Relaxed structures: Lu2AgTl

The amount of Au in Lu2AgTl was varied, by putting it in place of one Ag atom in cells of 32 and 16 atoms. In each cell the atoms and the lattice relaxed.

Lu2AgTl (Fm-3m), relaxed in r2SCAN+D4 (VASP):
{"group": "Fm-3m", "cell": {"a": 7.231}, "sites": [["Ag", "4b", 0, 0, 0.5], ["Lu", "8c", 0.25, 0.25, 0.25], ["Tl", "4a", 0, 0, 0]]}

Au substituting for Ag in Lu2AgTl (Fm-3m), 12.5% Au, relaxed in PBEsol (VASP):
{"group": "Fm-3m", "cell": {"a": 14.358}, "sites": [["Ag", "4a", 0, 0, 0], ["Ag", "24d", 0, 0.25, 0.25], ["Au", "4b", 0, 0, 0.5], ["Lu", "32f", 0.1234, 0.1234, 0.3766], ["Lu", "32f", 0.1258, 0.1258, 0.1258], ["Tl", "8c", 0.25, 0.25, 0.25], ["Tl", "24e", 0, 0, 0.2466]]}

Au substituting for Ag in Lu2AgTl (Fm-3m), 25% Au, relaxed in PBEsol (VASP):
{"group": "Pm-3m", "cell": {"a": 7.177}, "sites": [["Ag", "3d", 0, 0, 0.5], ["Au", "1b", 0.5, 0.5, 0.5], ["Lu", "8g", 0.2516, 0.2516, 0.2516], ["Tl", "1a", 0, 0, 0], ["Tl", "3c", 0, 0.5, 0.5]]}

Au substituting for Ag in Lu2AgTl (Fm-3m), 25% Au, relaxed in r2SCAN+D4 (VASP):
{"group": "Pm-3m", "cell": {"a": 7.229}, "sites": [["Ag", "3d", 0, 0, 0.5], ["Au", "1b", 0.5, 0.5, 0.5], ["Lu", "8g", 0.2517, 0.2517, 0.2517], ["Tl", "1a", 0, 0, 0], ["Tl", "3c", 0, 0.5, 0.5]]}
